Relaxed structures: Hf5TiN6

The amount of Zr in Hf5TiN6 was varied, by putting it in place of one Hf atom (site 1 of 3) in cells of 24 and 12 atoms. In each cell the atoms and the lattice relaxed.

Zr substituting for Hf (site 1 of 3) in Hf5TiN6 (P4/mmm), 10% Zr, relaxed in r2SCAN (VASP):
24
Lattice="-3.1696 3.1696 0 -3.1696 -3.1696 0 3.1696 0 13.4718" pbc="T T T"
Ti -3.17 0 0.024
Ti 0 0 0.023
Hf -1.585 -1.585 2.124
Hf -1.585 1.585 2.124
N -3.17 0 2.232
N 0 0 2.235
N -1.585 -1.585 4.45
N -1.585 1.585 4.45
Hf -3.17 0 4.483
Hf 0 0 4.472
N -3.17 0 6.712
N 0 0 6.666
Hf -1.585 -1.585 6.759
Hf -1.585 1.585 6.759
N -1.585 -1.585 9.05
Hf -3.17 0 8.965
Zr 0 0 8.96
N -1.585 1.585 9.05
N -3.17 0 11.245
Hf -1.585 -1.585 11.334
N 0 0 11.288
Hf -1.585 1.585 11.334
N -1.585 -1.585 13.462
N -1.585 1.585 13.462

Zr substituting for Hf (site 1 of 3) in Hf5TiN6 (P4/mmm), 10% Zr, relaxed in PBEsol (VASP):
24
Lattice="-3.1541 3.1541 0 -3.1541 -3.1541 0 3.1541 0 13.3786" pbc="T T T"
Ti -3.154 0 0.01
Ti 0 0 0.008
Hf -1.577 -1.577 2.134
Hf -1.577 1.577 2.134
N -3.154 0 2.188
N 0 0 2.189
N -1.577 -1.577 4.424
Hf -3.154 0 4.44
Hf 0 0 4.432
N -1.577 1.577 4.424
N 0 0 6.65
Hf -1.577 -1.577 6.695
N -3.154 0 6.687
Hf -1.577 1.577 6.695
Hf -3.154 0 8.932
Zr 0 0 8.932
N -1.577 -1.577 8.96
N -1.577 1.577 8.96
Hf -1.577 -1.577 11.241
N -3.154 0 11.189
N 0 0 11.225
Hf -1.577 1.577 11.241
N 1.577 -1.577 13.377
N 1.577 1.577 13.377

Zr substituting for Hf (site 1 of 3) in Hf5TiN6 (P4/mmm), 20% Zr, relaxed in r2SCAN (VASP) (doubtful):
12
Lattice="3.1724 0 0 0 3.1724 0 0 0 13.5099" pbc="T T T"
Ti 0 0 0.029
Hf 1.586 1.586 2.131
N 0 0 2.229
Hf 0 0 4.47
N 1.586 1.586 4.468
N 0 0 6.687
Hf 1.586 1.586 6.783
Zr 0 0 8.999
N 1.586 1.586 9.073
N 0 0 11.326
Hf 1.586 1.586 11.365
N 1.586 1.586 13.501

Zr substituting for Hf (site 1 of 3) in Hf5TiN6 (P4/mmm), 20% Zr, relaxed in PBEsol (VASP):
12
Lattice="3.1547 0 0 0 3.1547 0 0 0 13.4249" pbc="T T T"
Ti 0 0 0.012
N 1.577 1.577 0
Hf 1.577 1.577 2.144
N 0 0 2.186
Hf 0 0 4.436
N 1.577 1.577 4.441
N 0 0 6.676
Hf 1.577 1.577 6.718
Zr 0 0 8.973
N 1.577 1.577 8.988
N 0 0 11.27
Hf 1.577 1.577 11.28
